Relaxed structures: HgZn5Se2Te4

In HgZn5Se2Te4, every Zn atom was replaced by Mg, Mn or Cd. Each began in the structure of HgZn5Se2Te4, and the atoms and the lattice relaxed within its symmetry.

HgMg5Se2Te4 (P3m1), relaxed in PBEsol (VASP):
{"group": "P3m1", "cell": {"a": 4.464, "c": 21.747}, "sites": [["Hg", "1a", 0, 0, 0.1611], ["Mg", "1a", 0, 0, 0.5097], ["Mg", "1a", 0, 0, 0.8311], ["Mg", "1b", "1/3", "2/3", 0.0049], ["Mg", "1b", "1/3", "2/3", 0.3353], ["Mg", "1b", "1/3", "2/3", 0.6573], ["Se", "1a", 0, 0, 0.6275], ["Se", "1b", "1/3", "2/3", 0.1236], ["Te", "1a", 0, 0, 0.2908], ["Te", "1a", 0, 0, 0.9593], ["Te", "1b", "1/3", "2/3", 0.4637], ["Te", "1b", "1/3", "2/3", 0.7856]]}

HgMn5Se2Te4 (P3m1), spin-polarized, relaxed in LDA (CP2K):
{"group": "P3m1", "cell": {"a": 4.321, "c": 21.106}, "sites": [["Hg", "1a", 0, 0, 0.1618], ["Mn", "1a", 0, 0, 0.5107], ["Mn", "1a", 0, 0, 0.8301], ["Mn", "1b", "1/3", "2/3", 0.0033], ["Mn", "1b", "1/3", "2/3", 0.3385], ["Mn", "1b", "1/3", "2/3", 0.6558], ["Se", "1a", 0, 0, 0.6284], ["Se", "1b", "1/3", "2/3", 0.1192], ["Te", "1a", 0, 0, 0.2948], ["Te", "1a", 0, 0, 0.9573], ["Te", "1b", "1/3", "2/3", 0.4654], ["Te", "1b", "1/3", "2/3", 0.7848]]}

HgCd5Se2Te4 (P3m1), relaxed in PBEsol (VASP):
{"group": "P3m1", "cell": {"a": 4.504, "c": 22.112}, "sites": [["Cd", "1a", 0, 0, 0.5069], ["Cd", "1a", 0, 0, 0.8333], ["Cd", "1b", "1/3", "2/3", 0.0058], ["Cd", "1b", "1/3", "2/3", 0.3341], ["Cd", "1b", "1/3", "2/3", 0.6599], ["Hg", "1a", 0, 0, 0.1607], ["Se", "1a", 0, 0, 0.6264], ["Se", "1b", "1/3", "2/3", 0.1253], ["Te", "1a", 0, 0, 0.2886], ["Te", "1a", 0, 0, 0.9602], ["Te", "1b", "1/3", "2/3", 0.4612], ["Te", "1b", "1/3", "2/3", 0.7876]]}

HgCd5Se2Te4 (P3m1), relaxed in LDA (CP2K):
{"group": "P3m1", "cell": {"a": 4.465, "c": 21.969}, "sites": [["Cd", "1a", 0, 0, 0.5072], ["Cd", "1a", 0, 0, 0.8335], ["Cd", "1b", "1/3", "2/3", 0.0063], ["Cd", "1b", "1/3", "2/3", 0.3341], ["Cd", "1b", "1/3", "2/3", 0.66], ["Hg", "1a", 0, 0, 0.1602], ["Se", "1a", 0, 0, 0.6264], ["Se", "1b", "1/3", "2/3", 0.1255], ["Te", "1a", 0, 0, 0.2881], ["Te", "1a", 0, 0, 0.9603], ["Te", "1b", "1/3", "2/3", 0.4611], ["Te", "1b", "1/3", "2/3", 0.7875]]}

HgCd5Se2Te4 (P3m1), held on the lattice of HgZn5Se2Te4, relaxed in PBEsol (VASP):
{"group": "P3m1", "cell": {"a": 4.243, "c": 20.928}, "sites": [["Cd", "1a", 0, 0, 0.5086], ["Cd", "1a", 0, 0, 0.8334], ["Cd", "1b", "1/3", "2/3", 0.0067], ["Cd", "1b", "1/3", "2/3", 0.3349], ["Cd", "1b", "1/3", "2/3", 0.6583], ["Hg", "1a", 0, 0, 0.1598], ["Se", "1a", 0, 0, 0.6282], ["Se", "1b", "1/3", "2/3", 0.1262], ["Te", "1a", 0, 0, 0.2876], ["Te", "1a", 0, 0, 0.9594], ["Te", "1b", "1/3", "2/3", 0.4611], ["Te", "1b", "1/3", "2/3", 0.7857]]}

HgCd5Se2Te4 (P3m1), held on the lattice of HgZn5Se2Te4, relaxed in LDA (CP2K):
{"group": "P3m1", "cell": {"a": 4.208, "c": 20.753}, "sites": [["Cd", "1a", 0, 0, 0.5089], ["Cd", "1a", 0, 0, 0.8334], ["Cd", "1b", "1/3", "2/3", 0.0072], ["Cd", "1b", "1/3", "2/3", 0.3349], ["Cd", "1b", "1/3", "2/3", 0.6581], ["Hg", "1a", 0, 0, 0.159], ["Se", "1a", 0, 0, 0.6284], ["Se", "1b", "1/3", "2/3", 0.1265], ["Te", "1a", 0, 0, 0.2872], ["Te", "1a", 0, 0, 0.9596], ["Te", "1b", "1/3", "2/3", 0.4611], ["Te", "1b", "1/3", "2/3", 0.7856]]}
